Crystal record: Fe2As2O7 (P21/c)

Fe2As2O7 was modelled from Fe2P2O7 (P21/c) by replacing P by As.

PBEsol: plane-wave DFT (our DFT code), gave the structure
MACE-MPA-0: machine-learned potential, relaxed for itself
r2SCAN: meta-GGA DFT (VASP), at the PBEsol geometry

Computing times, on virtual CPUs of a shared Intel Xeon server
Method | k-points | One run
PBEsol (our DFT code) | 5×4×4 | 1.8 min on 16 CPUs
r2SCAN (VASP) | 5×4×4 | not given
TASK (VASP) | 5×4×4 | not given
HISS (our DFT code) | 3×2×2 | 4.7 min on 16 CPUs
HSE06 (our DFT code) | 5×4×4 | 18 min on 16 CPUs
MACE-MPA-0 | n/a | 1.4 s on 1 CPU
PBEsol+DMFT (w2dynamics) | 6×4×4 | not given
One run is the wall time to compute the 44-atom cell from scratch, at fixed geometry with those k-points, plus any analysis of its bands, orbitals and charges, which differs between methods. DMFT's k-points and times are for primitive cells, which can have fewer atoms, and one run covers its bands and all the iterations of its loop.

PBEsol often misses the gap of magnetic compounds like this one. Bulk Fe2As2O7 was computed with parallel spins. At its relaxed geometry under PBEsol, the lower of two antiparallel starts ends within 15 meV per magnetic atom, so the true order is left open.

data_Fe2As2O7
_symmetry_space_group_name_H-M 'P21/c'
_symmetry_Int_Tables_number 14
_cell_length_a 7.211
_cell_length_b 8.43
_cell_length_c 10.055
_cell_angle_alpha 90
_cell_angle_beta 118.58
_cell_angle_gamma 90
loop_
_atom_site_label
_atom_site_fract_x
_atom_site_fract_y
_atom_site_fract_z
O1 0.2619 0.1736 0.1025
O2 0.8588 0.2376 0.0609
O3 0.6658 0.2497 0.2418
O4 0.4027 0.4162 0.3318
O5 0.4833 0.0905 0.4004
O6 0.0406 0.0945 0.3898
O7 0.0155 0.9306 0.1577
As1 0.4544 0.2408 0.2785
As2 0.0036 0.2725 0.4605
Fe1 0.8066 0.0679 0.1777
Fe2 0.7458 0.4267 0.1253

Formation energy (eV/atom): PBEsol gives −1.120
Spin moment per atom (μB): PBEsol gives 0.73, r2SCAN gives 0.73
Volume per atom (Å³): PBEsol gives 12.20, MACE-MPA-0 gives 13.02
Bulk modulus (GPa): MACE-MPA-0 gives 71

It has no band gap in PBEsol, and the states at the Fermi level are mainly Fe d. Dynamical mean-field theory (PBEsol+DMFT in w2dynamics; U = 7.2 eV and J = 0.82 eV on Fe d; a static U of 2 eV on As p and 8 eV on O p) describes the paramagnet at 600 K. Such results depend on U and J, and a gap is typically 0.6 eV off. The paramagnet is an insulator, whose states are 93% Fe d just below the gap and 17% just above. It has a gap of about 1.2 eV and unscreened d moments of up to 3.8 μB.

At 0 K, MACE-MPA-0 finds no imaginary vibration at the zone centre.